Relaxed structures: CdHgS2

Biaxial strain was applied to CdHgS2 in the (001) plane. Positive strain is tensile. The atoms and the rest of the lattice relaxed, so that the only stress is the imposed one.

CdHgS2 (P-4m2), -0.75% biaxial strain in the (001) plane, relaxed in PBEsol (VASP):
{"group": "P-4m2", "cell": {"a": 4.12, "c": 5.906}, "sites": [["Cd", "1a", 0, 0, 0], ["Hg", "1c", 0.5, 0.5, 0.5], ["S", "2g", 0, 0.5, 0.2469]]}

CdHgS2 (P-4m2), -1.5% biaxial strain in the (001) plane, relaxed in PBEsol (VASP):
{"group": "P-4m2", "cell": {"a": 4.089, "c": 5.971}, "sites": [["Cd", "1a", 0, 0, 0], ["Hg", "1c", 0.5, 0.5, 0.5], ["S", "2g", 0, 0.5, 0.247]]}

CdHgS2 (P-4m2), -2.25% biaxial strain in the (001) plane, relaxed in PBEsol (VASP):
{"group": "P-4m2", "cell": {"a": 4.058, "c": 6.035}, "sites": [["Cd", "1a", 0, 0, 0], ["Hg", "1c", 0.5, 0.5, 0.5], ["S", "2g", 0, 0.5, 0.247]]}

CdHgS2 (P-4m2), -2.25% biaxial strain in the (001) plane, other dimensions held, relaxed in PBEsol (VASP):
{"group": "P-4m2", "cell": {"a": 4.058, "c": 5.84}, "sites": [["Cd", "1a", 0, 0, 0], ["Hg", "1c", 0.5, 0.5, 0.5], ["S", "2g", 0, 0.5, 0.2468]]}
